Pt2Cu3 (C2/m)

Pt2Cu3 was modelled from Pd2Cu3 (C2/m) by replacing Pd by Pt.

r2SCAN: meta-GGA DFT, gave the structure
HSE06: hybrid DFT, relaxed for itself

Computing times, on virtual CPUs of a shared AMD EPYC server
Method | k-points | One run
r2SCAN | 11×11×9 | 99 s on 1 CPU
r2SCAN+rVV10 | 11×11×9 | 50 s on 1 CPU
HSE06 | 9×9×7 | 38 s on 6 CPUs
One run is the wall time to compute the 5-atom cell from scratch, at fixed geometry with those k-points, plus any analysis of its bands, orbitals and charges, which differs between methods.

The plasma energy is the unscreened one, from the bands' slopes on the Fermi surface, which was sampled on a fine grid of its own, and not on the k-mesh. It is not the plasmon's energy, which is shifted by transitions between bands. Among metals that have been measured, Drude fits to optical data mostly come within 10% of such values for simple and noble metals. They are up to about 40% lower for transition metals and their compounds, and lower still for strongly correlated ones. The mean over directions is a root mean square. Spin-orbit coupling can matter with Pt: in tests on metals with 5d elements, it lowered the plasma energy by 5% typically and 17% at most. The resistivity is only the part that phonons cause in a perfect, ordered crystal, by the Boltzmann equation with harmonic phonons and no thermal expansion. In tests, half of 74 compounds measured 1.1 to 2 times r2SCAN's value, or 1.2 to 2.1 times PBEsol's, in part from their defects. A quarter measured more, carbides often several times as much, and a few about a third less than was computed. Spin-orbit coupling is left out, and can matter with Pt: in tests with Ta, W, Re, Ir and Pt, leaving it out put the resistivity 4 to 36% low. The mean over directions is the inverse of the mean conductivity, and is near a polycrystal's value. HSE06 tends to make a metal's bands too wide and its moments too large, so a GGA is often nearer to measurement.

The crystal is monoclinic (C2/m). Its primitive cell in fractional coordinates:
a, b, c = 4.546, 4.546, 5.859 Å; α, β, γ = 129.26°, 129.26°, 49.28°
Cu 0 0 0
Cu 0.1981 0.1981 0.597
Cu 0.8019 0.8019 0.403
Pt 0.4079 0.4079 0.2018
Pt 0.5921 0.5921 0.7982

Property | r2SCAN | HSE06
Formation energy (eV/atom) | −0.136 | −0.162
Volume per atom (Å³) | 13.17 | 13.39
Resistivity from phonons at 300 K (mean over directions), in μΩ cm | 7.12 | n/a
Drude plasma energy (mean over directions), in eV | 5.06 | n/a

It has no band gap in r2SCAN, and the states at the Fermi level are mainly Pt d and Cu d. It has none in HSE06 either.

At 0 K, r2SCAN finds no imaginary vibration in a supercell of 160 atoms.